Relaxed structures: CoZn

In CoZn, every Zn atom was replaced by Mg, Cu or Cd. Each began in the structure of CoZn, and the atoms and the lattice relaxed within its symmetry.

CoZn (P-6m2), spin-polarized, relaxed in optB86b-vdW (VASP):
{"group": "P-6m2", "cell": {"a": 2.581, "c": 4.126}, "sites": [["Co", "1b", 0, 0, 0.5], ["Zn", "1e", "2/3", "1/3", 0]]}

CoMg (P-6m2), spin-polarized, unstable to distortion according to a learned potential, relaxed in PBEsol (GPAW):
{"group": "P-6m2", "cell": {"a": 2.744, "c": 4.257}, "sites": [["Co", "1b", 0, 0, 0.5], ["Mg", "1e", "2/3", "1/3", 0]]}

CoMg (P-6m2), spin-polarized, unstable to distortion according to a learned potential, relaxed in optB86b-vdW (VASP):
{"group": "P-6m2", "cell": {"a": 2.77, "c": 4.232}, "sites": [["Co", "1b", 0, 0, 0.5], ["Mg", "1e", "2/3", "1/3", 0]]}

CoCu (P-6m2), spin-polarized, relaxed in optB86b-vdW (VASP):
{"group": "P-6m2", "cell": {"a": 2.477, "c": 4.207}, "sites": [["Co", "1b", 0, 0, 0.5], ["Cu", "1e", "2/3", "1/3", 0]]}

CoCd (P-6m2), spin-polarized, unstable to distortion according to a learned potential, relaxed in optB86b-vdW (VASP):
{"group": "P-6m2", "cell": {"a": 2.812, "c": 4.449}, "sites": [["Cd", "1e", "2/3", "1/3", 0], ["Co", "1b", 0, 0, 0.5]]}

CoCd (P-6m2), held on the lattice of CoZn, spin-polarized, relaxed in PBEsol (GPAW):
{"group": "P-6m2", "cell": {"a": 2.559, "c": 4.11}, "sites": [["Cd", "1e", "2/3", "1/3", 0], ["Co", "1b", 0, 0, 0.5]]}

CoCd (P-6m2), held on the lattice of CoZn, spin-polarized, relaxed in optB86b-vdW (VASP):
{"group": "P-6m2", "cell": {"a": 2.581, "c": 4.126}, "sites": [["Cd", "1e", "2/3", "1/3", 0], ["Co", "1b", 0, 0, 0.5]]}
